Computed properties of MgZnW2N4 (Imm2)

This crystal was modelled from MgMoN2 (P63/mmc) by replacing Mo by W, then replacing 50% of the Mg by Zn in an ordered pattern.

How was it computed?
VASP relaxed the cell in r2SCAN, with PBE PAW potentials (N, Mg, Zn, W_sv), a 520 eV cutoff, Gaussian smearing of 0.02 eV. That geometry also served for G0W0@r2SCAN (VASP). A copy was also relaxed with PBEsol (VASP).

Computing times, on virtual CPUs of a shared Intel Xeon server
Method | k-points | One run
r2SCAN (VASP) | 8×8×8 | 3.6 min on 16 CPUs
PBEsol (VASP) | 8×8×8 | 3.3 min on 4 CPUs
mBJ (VASP) | 8×8×8 | 46 min on 2 CPUs
HSE06 (VASP) | 4×4×4 | 37 min on 16 CPUs
G0W0@r2SCAN (VASP) | 4×4×4 | 44 min on 16 CPUs
evGW0@r2SCAN (VASP) | 3×3×3 | 28 min on 16 CPUs
One run is the wall time to compute the 16-atom cell from scratch, at fixed geometry with those k-points, plus any analysis of its bands, orbitals and charges, which differs between methods.

The G0W0@r2SCAN k-mesh misses a band edge, which was reached by a step of 0.34 eV along the r2SCAN bands. Spin-orbit coupling is left out of the properties listed below, though the crystal holds W.

Where are the atoms?
data_MgZnW2N4
_symmetry_space_group_name_H-M 'Imm2'
_symmetry_Int_Tables_number 44
_cell_length_a 2.913
_cell_length_b 21.37
_cell_length_c 5.038
_cell_angle_alpha 90
_cell_angle_beta 90
_cell_angle_gamma 90
loop_
_atom_site_label
_atom_site_fract_x
_atom_site_fract_y
_atom_site_fract_z
N1 0 0.3106 0.6676
N2 0 0.1887 0.6666
N3 0 0.0612 0.3335
N4 0 0.4393 0.3326
Zn1 0 0.125 0.9998
Mg1 0 0.375 0.9999
W1 0.5 0 0.1669
W2 0 0 0.6659
W3 0 0.2502 0.3337

What does the calculation predict?
Method | Band gap (eV) | Formation energy (eV/atom) | Volume per atom (Å³) | Harmonic-mean electron mass (m_e)
r2SCAN | 0.73 | −0.771 | 9.80 | 0.627
G0W0@r2SCAN | 1.05 | n/a | n/a | n/a
PBEsol | 0.47 | −0.761 | 9.72 | 0.602

In r2SCAN the gap is indirect; the valence edge is mainly W d and N p. The self-consistent evGW0@r2SCAN in the program VASP gives a band gap of 1.11 eV.

What is known of its stability?
At 0 K, the machine-learned potential PET-OMAD-S finds no imaginary vibration in a supercell of 64 atoms.